Relaxed structures: Ru9Ir5

The amount of Cu in Ru9Ir5 was varied, by putting it in place of one Ir atom (site 2 of 5) in cells of 42 and 14 atoms. In each cell the atoms and the lattice relaxed.

Ru9Ir5 (P3m1), relaxed in PBEsol:
{"group": "P3m1", "cell": {"a": 2.703, "c": 30.075}, "sites": [["Ir", "1b", "1/3", "2/3", 0.033], ["Ir", "1b", "1/3", "2/3", 0.1809], ["Ir", "1b", "1/3", "2/3", 0.6089], ["Ir", "1c", "2/3", "1/3", 0.107], ["Ir", "1c", "2/3", "1/3", 0.5345], ["Ru", "1b", "1/3", "2/3", 0.3224], ["Ru", "1b", "1/3", "2/3", 0.463], ["Ru", "1b", "1/3", "2/3", 0.7503], ["Ru", "1b", "1/3", "2/3", 0.8916], ["Ru", "1c", "2/3", "1/3", 0.2525], ["Ru", "1c", "2/3", "1/3", 0.3931], ["Ru", "1c", "2/3", "1/3", 0.6805], ["Ru", "1c", "2/3", "1/3", 0.8209], ["Ru", "1c", "2/3", "1/3", 0.9614]]}

Ru9Ir5 (P3m1), relaxed in r2SCAN+D3(BJ)+SOC:
{"group": "P3m1", "cell": {"a": 2.705, "c": 30.098}, "sites": [["Ir", "1b", "1/3", "2/3", 0.0329], ["Ir", "1b", "1/3", "2/3", 0.181], ["Ir", "1b", "1/3", "2/3", 0.609], ["Ir", "1c", "2/3", "1/3", 0.1069], ["Ir", "1c", "2/3", "1/3", 0.5345], ["Ru", "1b", "1/3", "2/3", 0.3224], ["Ru", "1b", "1/3", "2/3", 0.4629], ["Ru", "1b", "1/3", "2/3", 0.7503], ["Ru", "1b", "1/3", "2/3", 0.8916], ["Ru", "1c", "2/3", "1/3", 0.2525], ["Ru", "1c", "2/3", "1/3", 0.3931], ["Ru", "1c", "2/3", "1/3", 0.6806], ["Ru", "1c", "2/3", "1/3", 0.8209], ["Ru", "1c", "2/3", "1/3", 0.9613]]}

Ru9Ir5 (P3m1), relaxed in HSE12s:
{"group": "P3m1", "cell": {"a": 2.686, "c": 29.888}, "sites": [["Ir", "1b", "1/3", "2/3", 0.032], ["Ir", "1b", "1/3", "2/3", 0.1816], ["Ir", "1b", "1/3", "2/3", 0.6097], ["Ir", "1c", "2/3", "1/3", 0.1067], ["Ir", "1c", "2/3", "1/3", 0.5341], ["Ru", "1b", "1/3", "2/3", 0.3228], ["Ru", "1b", "1/3", "2/3", 0.4622], ["Ru", "1b", "1/3", "2/3", 0.7506], ["Ru", "1b", "1/3", "2/3", 0.8913], ["Ru", "1c", "2/3", "1/3", 0.2533], ["Ru", "1c", "2/3", "1/3", 0.3928], ["Ru", "1c", "2/3", "1/3", 0.6814], ["Ru", "1c", "2/3", "1/3", 0.8209], ["Ru", "1c", "2/3", "1/3", 0.9605]]}

Ru9Ir5 (P3m1), relaxed in HSE06:
{"group": "P3m1", "cell": {"a": 2.696, "c": 29.989}, "sites": [["Ir", "1b", "1/3", "2/3", 0.0322], ["Ir", "1b", "1/3", "2/3", 0.1815], ["Ir", "1b", "1/3", "2/3", 0.6096], ["Ir", "1c", "2/3", "1/3", 0.1067], ["Ir", "1c", "2/3", "1/3", 0.5342], ["Ru", "1b", "1/3", "2/3", 0.3227], ["Ru", "1b", "1/3", "2/3", 0.4622], ["Ru", "1b", "1/3", "2/3", 0.7505], ["Ru", "1b", "1/3", "2/3", 0.8914], ["Ru", "1c", "2/3", "1/3", 0.2532], ["Ru", "1c", "2/3", "1/3", 0.3928], ["Ru", "1c", "2/3", "1/3", 0.6814], ["Ru", "1c", "2/3", "1/3", 0.8209], ["Ru", "1c", "2/3", "1/3", 0.9606]]}

Cu substituting for Ir (site 2 of 5) in Ru9Ir5 (P3m1), 6.67% Cu, relaxed in r2SCAN:
{"group": "P31m", "cell": {"a": 4.695, "c": 30.154}, "sites": [["Cu", "1a", 0, 0, 0.8931], ["Ir", "1a", 0, 0, 0.4658], ["Ir", "2b", "1/3", "2/3", 0.4658], ["Ir", "2b", "1/3", "2/3", 0.893], ["Ir", "3c", 0, 0.3317, 0.8199], ["Ir", "3c", 0, 0.3323, 0.9662], ["Ir", "3c", 0, 0.3333, 0.3908], ["Ru", "1a", 0, 0, 0.0375], ["Ru", "1a", 0, 0, 0.1785], ["Ru", "1a", 0, 0, 0.3192], ["Ru", "1a", 0, 0, 0.6076], ["Ru", "1a", 0, 0, 0.7488], ["Ru", "2b", "1/3", "2/3", 0.0379], ["Ru", "2b", "1/3", "2/3", 0.1785], ["Ru", "2b", "1/3", "2/3", 0.3191], ["Ru", "2b", "1/3", "2/3", 0.6075], ["Ru", "2b", "1/3", "2/3", 0.7483], ["Ru", "3c", 0, 0.3331, 0.5375], ["Ru", "3c", 0, 0.3331, 0.1077], ["Ru", "3c", 0, 0.3333, 0.2493], ["Ru", "3c", 0, 0.3334, 0.6782]]}

Cu substituting for Ir (site 2 of 5) in Ru9Ir5 (P3m1), 6.67% Cu, relaxed in PBEsol:
{"group": "P31m", "cell": {"a": 4.675, "c": 30.047}, "sites": [["Cu", "1a", 0, 0, 0.8931], ["Ir", "1a", 0, 0, 0.4657], ["Ir", "2b", "1/3", "2/3", 0.4657], ["Ir", "2b", "1/3", "2/3", 0.893], ["Ir", "3c", 0, 0.3321, 0.8199], ["Ir", "3c", 0, 0.3326, 0.9662], ["Ir", "3c", 0, 0.3333, 0.3909], ["Ru", "1a", 0, 0, 0.0374], ["Ru", "1a", 0, 0, 0.1785], ["Ru", "1a", 0, 0, 0.3192], ["Ru", "1a", 0, 0, 0.6076], ["Ru", "1a", 0, 0, 0.7487], ["Ru", "2b", "1/3", "2/3", 0.0379], ["Ru", "2b", "1/3", "2/3", 0.1786], ["Ru", "2b", "1/3", "2/3", 0.3191], ["Ru", "2b", "1/3", "2/3", 0.6075], ["Ru", "2b", "1/3", "2/3", 0.7483], ["Ru", "3c", 0, 0.3331, 0.1077], ["Ru", "3c", 0, 0.3332, 0.5375], ["Ru", "3c", 0, 0.3333, 0.2493], ["Ru", "3c", 0, 0.3334, 0.6782]]}

Cu substituting for Ir (site 2 of 5) in Ru9Ir5 (P3m1), 6.67% Cu, relaxed in r2SCAN+D3(BJ)+SOC:
{"group": "P31m", "cell": {"a": 4.679, "c": 30.068}, "sites": [["Cu", "1a", 0, 0, 0.8931], ["Ir", "1a", 0, 0, 0.4658], ["Ir", "2b", "1/3", "2/3", 0.4658], ["Ir", "2b", "1/3", "2/3", 0.8931], ["Ir", "3c", 0, 0.3318, 0.82], ["Ir", "3c", 0, 0.3322, 0.9662], ["Ir", "3c", 0, 0.3333, 0.3908], ["Ru", "1a", 0, 0, 0.0375], ["Ru", "1a", 0, 0, 0.1785], ["Ru", "1a", 0, 0, 0.3191], ["Ru", "1a", 0, 0, 0.6076], ["Ru", "1a", 0, 0, 0.7486], ["Ru", "2b", "1/3", "2/3", 0.038], ["Ru", "2b", "1/3", "2/3", 0.1786], ["Ru", "2b", "1/3", "2/3", 0.319], ["Ru", "2b", "1/3", "2/3", 0.6075], ["Ru", "2b", "1/3", "2/3", 0.7482], ["Ru", "3c", 0, 0.3331, 0.1077], ["Ru", "3c", 0, 0.3331, 0.5376], ["Ru", "3c", 0, 0.3333, 0.6782], ["Ru", "3c", 0, 0.3333, 0.2493]]}

Cu substituting for Ir (site 2 of 5) in Ru9Ir5 (P3m1), 6.67% Cu, relaxed in HSE12s (doubtful: differences from other cells or methods may come from unequal k-meshes, smearings or other settings):
{"group": "P31m", "cell": {"a": 4.649, "c": 29.839}, "sites": [["Cu", "1a", 0, 0, 0.8932], ["Ir", "1a", 0, 0, 0.4659], ["Ir", "2b", "1/3", "2/3", 0.466], ["Ir", "2b", "1/3", "2/3", 0.893], ["Ir", "3c", 0, 0.3306, 0.8194], ["Ir", "3c", 0, 0.3318, 0.9669], ["Ir", "3c", 0, 0.3334, 0.3905], ["Ru", "1a", 0, 0, 0.0381], ["Ru", "1a", 0, 0, 0.1787], ["Ru", "1a", 0, 0, 0.319], ["Ru", "1a", 0, 0, 0.6076], ["Ru", "1a", 0, 0, 0.7482], ["Ru", "2b", "1/3", "2/3", 0.0384], ["Ru", "2b", "1/3", "2/3", 0.1786], ["Ru", "2b", "1/3", "2/3", 0.3188], ["Ru", "2b", "1/3", "2/3", 0.6075], ["Ru", "2b", "1/3", "2/3", 0.7478], ["Ru", "3c", 0, 0.3326, 0.5377], ["Ru", "3c", 0, 0.3329, 0.2494], ["Ru", "3c", 0, 0.333, 0.108], ["Ru", "3c", 0, 0.3334, 0.6778]]}

Cu substituting for Ir (site 2 of 5) in Ru9Ir5 (P3m1), 6.67% Cu, relaxed in HSE06 (doubtful: differences from other cells or methods may come from unequal k-meshes, smearings or other settings):
{"group": "P31m", "cell": {"a": 4.666, "c": 29.937}, "sites": [["Cu", "1a", 0, 0, 0.8932], ["Ir", "1a", 0, 0, 0.4659], ["Ir", "2b", "1/3", "2/3", 0.4659], ["Ir", "2b", "1/3", "2/3", 0.893], ["Ir", "3c", 0, 0.3308, 0.8196], ["Ir", "3c", 0, 0.3318, 0.9667], ["Ir", "3c", 0, 0.3335, 0.3906], ["Ru", "1a", 0, 0, 0.0378], ["Ru", "1a", 0, 0, 0.1786], ["Ru", "1a", 0, 0, 0.3191], ["Ru", "1a", 0, 0, 0.6076], ["Ru", "1a", 0, 0, 0.7484], ["Ru", "2b", "1/3", "2/3", 0.0383], ["Ru", "2b", "1/3", "2/3", 0.1786], ["Ru", "2b", "1/3", "2/3", 0.3189], ["Ru", "2b", "1/3", "2/3", 0.6075], ["Ru", "2b", "1/3", "2/3", 0.748], ["Ru", "3c", 0, 0.3329, 0.5377], ["Ru", "3c", 0, 0.3331, 0.2494], ["Ru", "3c", 0, 0.3331, 0.1078], ["Ru", "3c", 0, 0.3335, 0.678]]}

Cu substituting for Ir (site 2 of 5) in Ru9Ir5 (P3m1), 20% Cu, relaxed in r2SCAN:
14
Lattice="2.7073 0 0 -1.3536 2.3446 0 0 0 30.0117" pbc="T T T"
Ir 0 1.563 1.064
Cu 1.354 0.782 3.208
Ir 0 1.563 5.351
Ru 1.354 0.782 7.504
Ru 0 1.563 9.611
Ru 1.354 0.782 11.752
Ru 0 1.563 13.868
Ir 1.354 0.782 16.029
Ir 0 1.563 18.28
Ru 1.354 0.782 20.438
Ru 0 1.563 22.545
Ru 1.354 0.782 24.682
Ru 0 1.563 26.824
Ru 1.354 0.782 28.924

Cu substituting for Ir (site 2 of 5) in Ru9Ir5 (P3m1), 20% Cu, relaxed in PBEsol:
14
Lattice="2.6958 0 0 -1.3479 2.3346 0 0 0 29.9002" pbc="T T T"
Ir 0 1.556 1.061
Cu 1.348 0.778 3.196
Ir 0 1.556 5.331
Ru 1.348 0.778 7.474
Ru 0 1.556 9.575
Ru 1.348 0.778 11.708
Ru 0 1.556 13.817
Ir 1.348 0.778 15.97
Ir 0 1.556 18.21
Ru 1.348 0.778 20.362
Ru 0 1.556 22.463
Ru 1.348 0.778 24.591
Ru 0 1.556 26.725
Ru 1.348 0.778 28.82

Cu substituting for Ir (site 2 of 5) in Ru9Ir5 (P3m1), 20% Cu, relaxed in r2SCAN+D3(BJ)+SOC:
14
Lattice="2.6977 0 0 -1.3488 2.3362 0 0 0 29.9143" pbc="T T T"
Ir 0 1.557 1.069
Cu 1.349 0.779 3.198
Ir 0 1.557 5.327
Ru 1.349 0.779 7.476
Ru 0 1.557 9.576
Ru 1.349 0.779 11.71
Ru 0 1.557 13.819
Ir 1.349 0.779 15.975
Ir 0 1.557 18.221
Ru 1.349 0.779 20.375
Ru 0 1.557 22.475
Ru 1.349 0.779 24.605
Ru 0 1.557 26.741
Ru 1.349 0.779 28.834

Cu substituting for Ir (site 2 of 5) in Ru9Ir5 (P3m1), 20% Cu, relaxed in HSE12s:
14
Lattice="2.682 0 0 -1.341 2.3227 0 0 0 29.767" pbc="T T T"
Ir 0 1.548 0.996
Cu 1.341 0.774 3.181
Ir 0 1.548 5.364
Ru 1.341 0.774 7.483
Ru 0 1.548 9.558
Ru 1.341 0.774 11.66
Ru 0 1.548 13.738
Ir 1.341 0.774 15.89
Ir 0 1.548 18.152
Ru 1.341 0.774 20.291
Ru 0 1.548 22.362
Ru 1.341 0.774 24.467
Ru 0 1.548 26.582
Ru 1.341 0.774 28.645

Cu substituting for Ir (site 2 of 5) in Ru9Ir5 (P3m1), 20% Cu, relaxed in HSE06:
14
Lattice="2.6914 0 0 -1.3457 2.3308 0 0 0 29.8501" pbc="T T T"
Ir 0 1.554 1.015
Cu 1.346 0.777 3.19
Ir 0 1.554 5.364
Ru 1.346 0.777 7.492
Ru 0 1.554 9.575
Ru 1.346 0.777 11.689
Ru 0 1.554 13.774
Ir 1.346 0.777 15.934
Ir 0 1.554 18.2
Ru 1.346 0.777 20.348
Ru 0 1.554 22.427
Ru 1.346 0.777 24.541
Ru 0 1.554 26.665
Ru 1.346 0.777 28.737
